Trigonal MnFeCo4Ni2 from first principles

This crystal was modelled from FeCo2Ni (P3m1; itself made from Co by substitution) by making a 1 + 1 superlattice of Fe and Mn (0001) planes.

How was it computed?
Our DFT code relaxed the cell in PBEsol, with our DFT code's soft PAW datasets, plane waves to 420 eV, Gaussian smearing of 0.1 eV. That geometry also served for r2SCAN (our DFT code). A copy was also relaxed with the machine-learned potential SevenNet-0.

Computing times, on virtual CPUs of a shared Intel Xeon (Granite Rapids) server
Method | k-points | One run
PBEsol (our DFT code) | 18×18×3 | 1.9 min on 8 CPUs
r2SCAN (our DFT code) | 18×18×3 | 2.3 min on 4 CPUs
SevenNet-0 | n/a | under 1 s on 1 CPU
One run is the wall time to compute the 8-atom cell from scratch, at fixed geometry with those k-points, plus any analysis of its bands, orbitals and charges, which differs between methods.

The formation energy's elemental references include antiferromagnetic fcc Mn. Bulk MnFeCo4Ni2 (1 + 1 superlattice) was computed with parallel spins. At its relaxed geometry under PBEsol, the lower of two antiparallel starts ends about 15 meV per magnetic atom higher, and no other order was tried.

Where are the atoms?
Trigonal, P3m1 (No. 156), with a = 2.453 Å, c = 15.947 Å
Mn 1b (1/3, 2/3, 0.4406)
Fe 1b (1/3, 2/3, 0.9362)
Co 1b (1/3, 2/3, 0.1887), 1b (1/3, 2/3, 0.6836), 1c (2/3, 1/3, 0.0664), 1c (2/3, 1/3, 0.5598)
Ni 1c (2/3, 1/3, 0.3153), 1c (2/3, 1/3, 0.8093)

What does the calculation predict?
Method | Formation energy (eV/atom) | Spin moment per atom (μB) | Volume per atom (Å³) | Bulk modulus (GPa)
PBEsol | 0.022 | 1.05 | 10.39 | n/a
SevenNet-0 | 0.049 | n/a | 10.69 | 208
r2SCAN | n/a | 1.80 | n/a | n/a

It has no band gap in PBEsol, and the states at the Fermi level are mainly Co d and Ni d. Local-orbital LDA in the program CP2K has no result, as it didn't converge within the allowed steps.

What is known of its stability?
At 0 K, SevenNet-0 finds no imaginary vibration at the zone centre. In PBEsol it is unstable against its elements.